Tetragonal Ru3Al5 from first principles

This crystal was modelled from Ag3Al5 (Fmm2) by replacing Ag by Ru.

r2SCAN: meta-GGA DFT (our DFT code), gave the structure
HSE06: hybrid DFT (our DFT code), at the r2SCAN geometry
PBEsol: plane-wave DFT (our DFT code), relaxed for itself
PET-OMAD-S: machine-learned potential, relaxed for itself

Computing times, on virtual CPUs of a shared AMD EPYC server
Method | k-points | One run
r2SCAN (our DFT code) | 8×8×8 | 68 s on 1 CPU
PBEsol (our DFT code) | 8×8×8 | 27 s on 1 CPU
LAK (VASP) | 8×8×8 | not given
HSE06 (our DFT code) | 7×7×7 | 66 s on 4 CPUs
HISS (our DFT code) | 7×7×7 | 65 s on 4 CPUs
PET-OMAD-S | n/a | under 1 s on 1 CPU
PBEsol+DMFT (w2dynamics) | 8×8×8 | not given
One run is the wall time to compute the 8-atom cell from scratch, at fixed geometry with those k-points, plus any analysis of its bands, orbitals and charges, which differs between methods. DMFT's k-points and times are for primitive cells, which can have fewer atoms, and one run covers its bands and all the iterations of its loop.

The cell's proportions changed by 39% as it relaxed. HSE06 tends to make a metal's bands too wide and its moments too large, so a GGA is often nearer to measurement. The density of states is a broadened average over interpolated bands, and can be 20% or more from the value at the Fermi level itself.

Tetragonal, I4mm (No. 107), with a = 4.427 Å, c = 11.395 Å
Al 2a (0, 0, 0.7583), 2a (0, 0, 0.4783), 2a (0, 0, 0.2434), 4b (0, 1/2, 0.1140)
Ru 2a (0, 0, 0.0108), 4b (0, 1/2, 0.3578)

Property | Method and value
Formation energy (eV/atom) | r2SCAN gives −0.491, PBEsol gives −0.418, PET-OMAD-S gives −0.413
Volume per atom (Å³) | r2SCAN gives 13.96, PBEsol gives 13.91, PET-OMAD-S gives 13.98
Bulk modulus (GPa) | PBEsol gives 169, PET-OMAD-S gives 152
Density of states at E_F (states/eV per atom) | r2SCAN gives 0.33, HSE06 gives 0.23, PBEsol gives 0.35
Shear modulus (GPa) | PBEsol gives 88, PET-OMAD-S gives 76
Debye temperature from elasticity (K) | PBEsol gives 506, PET-OMAD-S gives 472
Highest phonon at Γ (cm⁻¹) | PBEsol gives 401, PET-OMAD-S gives 406

It has no band gap in r2SCAN, and the states at the Fermi level are mainly Ru d. It has none in HSE06 or HISS either. Dynamical mean-field theory (PBEsol+DMFT in w2dynamics; U = 4.7 eV and J = 0.62 eV on Ru d) describes the paramagnet at 600 K. Such results depend on U and J. The paramagnet is a Fermi liquid. It has a mass enhancement of 1.1 and no large unscreened d moment.

At 0 K, PBEsol finds an imaginary vibration in a supercell of 216 atoms, which may only come from too few k-points.